Relaxed structures: Na4SnO4

A uniaxial stress strained Na4SnO4 along [001]. Positive strain is tensile. The atoms and the rest of the lattice relaxed, so that the only stress is the imposed one.

Na4SnO4 (P-1), -2% uniaxial strain along [001], relaxed in PBE (VASP):
{"group": "P-1", "cell": {"a": 5.981, "b": 5.993, "c": 8.791, "alpha": 82.54, "beta": 71.72, "gamma": 68.4}, "sites": [["Na", "2i", 0.0177, 0.2644, 0.4353], ["Na", "2i", 0.1083, 0.7211, 0.1955], ["Na", "2i", 0.2552, 0.2428, 0.0094], ["Na", "2i", 0.4369, 0.2469, 0.5968], ["O", "2i", 0.1287, 0.5183, 0.8045], ["O", "2i", 0.2027, 0.9851, 0.62], ["O", "2i", 0.3206, 0.4756, 0.3701], ["O", "2i", 0.3491, 0.8418, 0.9618], ["Sn", "2i", 0.3421, 0.721, 0.7662]]}

Na4SnO4 (P-1), -1% uniaxial strain along [001], relaxed in PBE (VASP):
{"group": "P-1", "cell": {"a": 5.965, "b": 5.978, "c": 8.881, "alpha": 82.47, "beta": 71.4, "gamma": 68.5}, "sites": [["Na", "2i", 0.0182, 0.2641, 0.4354], ["Na", "2i", 0.1112, 0.7201, 0.1952], ["Na", "2i", 0.2553, 0.243, 0.0081], ["Na", "2i", 0.4363, 0.2483, 0.5958], ["O", "2i", 0.1273, 0.5177, 0.8047], ["O", "2i", 0.2015, 0.9854, 0.6208], ["O", "2i", 0.321, 0.4765, 0.3706], ["O", "2i", 0.3501, 0.8409, 0.9594], ["Sn", "2i", 0.3412, 0.7215, 0.7658]]}

Na4SnO4 (P-1), +1% uniaxial strain along [001], relaxed in PBE (VASP):
{"group": "P-1", "cell": {"a": 5.937, "b": 5.948, "c": 9.052, "alpha": 83.89, "beta": 70.94, "gamma": 68.67}, "sites": [["Na", "2i", 0.0287, 0.2508, 0.406], ["Na", "2i", 0.2614, 0.2434, 0.9941], ["Na", "2i", 0.3109, 0.7182, 0.8055], ["Na", "2i", 0.4546, 0.2632, 0.5643], ["O", "2i", 0.0693, 0.4837, 0.8053], ["O", "2i", 0.1782, 0.0146, 0.6225], ["O", "2i", 0.3073, 0.8391, 0.0449], ["O", "2i", 0.3074, 0.5223, 0.3716], ["Sn", "2i", 0.105, 0.7226, 0.235]]}

Na4SnO4 (P-1), +2% uniaxial strain along [001], relaxed in PBE (VASP):
{"group": "P-1", "cell": {"a": 5.924, "b": 5.934, "c": 9.091, "alpha": 84.05, "beta": 71.58, "gamma": 68.76}, "sites": [["Na", "2i", 0.0269, 0.2519, 0.407], ["Na", "2i", 0.2606, 0.2437, 0.995], ["Na", "2i", 0.313, 0.7172, 0.8059], ["Na", "2i", 0.4551, 0.2627, 0.564], ["O", "2i", 0.0696, 0.4846, 0.8057], ["O", "2i", 0.1783, 0.0148, 0.6235], ["O", "2i", 0.3064, 0.8381, 0.0468], ["O", "2i", 0.307, 0.5219, 0.372], ["Sn", "2i", 0.1042, 0.723, 0.2353]]}

Na4SnO4 (P-1), +2% uniaxial strain along [001], other dimensions held, relaxed in PBE (VASP):
{"group": "P-1", "cell": {"a": 5.963, "b": 5.965, "c": 9.126, "alpha": 84.0, "beta": 71.17, "gamma": 68.54}, "sites": [["Na", "2i", 0.0262, 0.2514, 0.407], ["Na", "2i", 0.2615, 0.243, 0.9942], ["Na", "2i", 0.3105, 0.7174, 0.8063], ["Na", "2i", 0.4542, 0.2631, 0.5635], ["O", "2i", 0.0677, 0.484, 0.8053], ["O", "2i", 0.1775, 0.015, 0.6234], ["O", "2i", 0.3062, 0.8379, 0.0467], ["O", "2i", 0.3077, 0.5231, 0.3712], ["Sn", "2i", 0.1052, 0.7223, 0.2352]]}
